Relaxed structures: Sn2SSe3

Sheets with different numbers of (100) layers were taken from layered Sn2SSe3, stacked as in the bulk. Indices refer to the conventional cell of the ordered crystal (Pm). On the hexagonal axes of the simpler crystal in which S and Se aren't told apart, (100) is of the type {0001}. Each sheet stands free in vacuum, and its atoms and in-plane lattice relaxed.

Sn2SSe3 (Pm), relaxed in PBE+D3(BJ) (VASP):
{"group": "Pm", "cell": {"a": 5.961, "b": 3.8, "c": 6.572, "beta": 90.01}, "sites": [["S", "1a", 0.7522, 0, 0.331], ["Se", "1a", 0.2631, 0, 0.6647], ["Se", "1b", 0.2664, 0.5, 0.1691], ["Se", "1b", 0.7267, 0.5, 0.8351], ["Sn", "1a", 0.9989, 0, 0.0023], ["Sn", "1b", 0.9927, 0.5, 0.4977]]}

A sheet of Sn2SSe3 (Pm), 1 layer, relaxed in PBE+D3(BJ) (VASP):
6
Lattice="6.5491 0 0 0 3.7874 0 0 0 16.2152" pbc="T T F"
Se 4.369 0 6.507
Se 1.09 1.894 6.497
Sn 0.013 0 8.113
Sn 3.263 1.894 8.115
S 2.178 0 9.561
Se 5.46 1.894 9.732

A sheet of Sn2SSe3 (Pm), 2 layers, relaxed in PBE+D3(BJ) (VASP):
12
Lattice="6.5602 0 0 0 3.7937 0 0 0 22.1593" pbc="T T F"
Se 4.373 0 6.492
Se 1.094 1.897 6.482
Sn 0.013 0 8.092
Sn 3.266 1.897 8.099
S 2.18 0 9.544
Se 5.469 1.897 9.708
Se 4.366 0 12.477
Se 1.107 1.897 12.457
Sn 0.017 0 14.061
Sn 3.269 1.897 14.09
S 2.176 0 15.526
Se 5.48 1.897 15.685
